Relaxed structures: Au3Cu

A uniaxial stress strained Au3Cu along [001]. Positive strain is tensile. The atoms and the rest of the lattice relaxed, so that the only stress is the imposed one.

Au3Cu (Pm-3m), relaxed in r2SCAN+D4 (VASP):
{"group": "Pm-3m", "cell": {"a": 4.0}, "sites": [["Au", "3c", 0, 0.5, 0.5], ["Cu", "1a", 0, 0, 0]]}

Au3Cu (Pm-3m), -1% uniaxial strain along [001], relaxed in r2SCAN (VASP):
{"group": "P4/mmm", "cell": {"a": 4.031, "c": 3.973}, "sites": [["Au", "1c", 0.5, 0.5, 0], ["Au", "2e", 0, 0.5, 0.5], ["Cu", "1a", 0, 0, 0]]}

Au3Cu (Pm-3m), -1% uniaxial strain along [001], relaxed in PBEsol (VASP):
{"group": "P4/mmm", "cell": {"a": 3.991, "c": 3.933}, "sites": [["Au", "1c", 0.5, 0.5, 0], ["Au", "2e", 0, 0.5, 0.5], ["Cu", "1a", 0, 0, 0]]}

Au3Cu (Pm-3m), -1% uniaxial strain along [001], relaxed in LDA (GPAW):
{"group": "P4/mmm", "cell": {"a": 3.979, "c": 3.921}, "sites": [["Au", "1c", 0.5, 0.5, 0], ["Au", "2e", 0, 0.5, 0.5], ["Cu", "1a", 0, 0, 0]]}

Au3Cu (Pm-3m), -1% uniaxial strain along [001], relaxed in r2SCAN+D4 (VASP):
{"group": "P4/mmm", "cell": {"a": 4.017, "c": 3.96}, "sites": [["Au", "1c", 0.5, 0.5, 0], ["Au", "2e", 0, 0.5, 0.5], ["Cu", "1a", 0, 0, 0]]}

Au3Cu (Pm-3m), +1% uniaxial strain along [001], relaxed in r2SCAN (VASP):
{"group": "P4/mmm", "cell": {"a": 3.997, "c": 4.053}, "sites": [["Au", "1c", 0.5, 0.5, 0], ["Au", "2e", 0, 0.5, 0.5], ["Cu", "1a", 0, 0, 0]]}

Au3Cu (Pm-3m), +1% uniaxial strain along [001], relaxed in PBEsol (VASP):
{"group": "P4/mmm", "cell": {"a": 3.956, "c": 4.013}, "sites": [["Au", "1c", 0.5, 0.5, 0], ["Au", "2e", 0, 0.5, 0.5], ["Cu", "1a", 0, 0, 0]]}

Au3Cu (Pm-3m), +1% uniaxial strain along [001], relaxed in LDA (GPAW):
{"group": "P4/mmm", "cell": {"a": 3.944, "c": 4.001}, "sites": [["Au", "1c", 0.5, 0.5, 0], ["Au", "2e", 0, 0.5, 0.5], ["Cu", "1a", 0, 0, 0]]}

Au3Cu (Pm-3m), +1% uniaxial strain along [001], relaxed in r2SCAN+D4 (VASP):
{"group": "P4/mmm", "cell": {"a": 3.982, "c": 4.04}, "sites": [["Au", "1c", 0.5, 0.5, 0], ["Au", "2e", 0, 0.5, 0.5], ["Cu", "1a", 0, 0, 0]]}

Au3Cu (Pm-3m), +2% uniaxial strain along [001], relaxed in r2SCAN (VASP):
{"group": "P4/mmm", "cell": {"a": 3.98, "c": 4.094}, "sites": [["Au", "1c", 0.5, 0.5, 0], ["Au", "2e", 0, 0.5, 0.5], ["Cu", "1a", 0, 0, 0]]}

Au3Cu (Pm-3m), +2% uniaxial strain along [001], relaxed in PBEsol (VASP):
{"group": "P4/mmm", "cell": {"a": 3.939, "c": 4.052}, "sites": [["Au", "1c", 0.5, 0.5, 0], ["Au", "2e", 0, 0.5, 0.5], ["Cu", "1a", 0, 0, 0]]}

Au3Cu (Pm-3m), +2% uniaxial strain along [001], relaxed in LDA (GPAW):
{"group": "P4/mmm", "cell": {"a": 3.928, "c": 4.04}, "sites": [["Au", "1c", 0.5, 0.5, 0], ["Au", "2e", 0, 0.5, 0.5], ["Cu", "1a", 0, 0, 0]]}

Au3Cu (Pm-3m), +2% uniaxial strain along [001], relaxed in r2SCAN+D4 (VASP):
{"group": "P4/mmm", "cell": {"a": 3.966, "c": 4.08}, "sites": [["Au", "1c", 0.5, 0.5, 0], ["Au", "2e", 0, 0.5, 0.5], ["Cu", "1a", 0, 0, 0]]}

Au3Cu (Pm-3m), +2% uniaxial strain along [001], other dimensions held, relaxed in r2SCAN (VASP):
{"group": "P4/mmm", "cell": {"a": 4.013, "c": 4.094}, "sites": [["Au", "1c", 0.5, 0.5, 0], ["Au", "2e", 0, 0.5, 0.5], ["Cu", "1a", 0, 0, 0]]}

Au3Cu (Pm-3m), +2% uniaxial strain along [001], other dimensions held, relaxed in PBEsol (VASP):
{"group": "P4/mmm", "cell": {"a": 3.973, "c": 4.052}, "sites": [["Au", "1c", 0.5, 0.5, 0], ["Au", "2e", 0, 0.5, 0.5], ["Cu", "1a", 0, 0, 0]]}

Au3Cu (Pm-3m), +2% uniaxial strain along [001], other dimensions held, relaxed in LDA (GPAW):
{"group": "P4/mmm", "cell": {"a": 3.961, "c": 4.04}, "sites": [["Au", "1c", 0.5, 0.5, 0], ["Au", "2e", 0, 0.5, 0.5], ["Cu", "1a", 0, 0, 0]]}

Au3Cu (Pm-3m), +2% uniaxial strain along [001], other dimensions held, relaxed in r2SCAN+D4 (VASP):
{"group": "P4/mmm", "cell": {"a": 4.0, "c": 4.08}, "sites": [["Au", "1c", 0.5, 0.5, 0], ["Au", "2e", 0, 0.5, 0.5], ["Cu", "1a", 0, 0, 0]]}
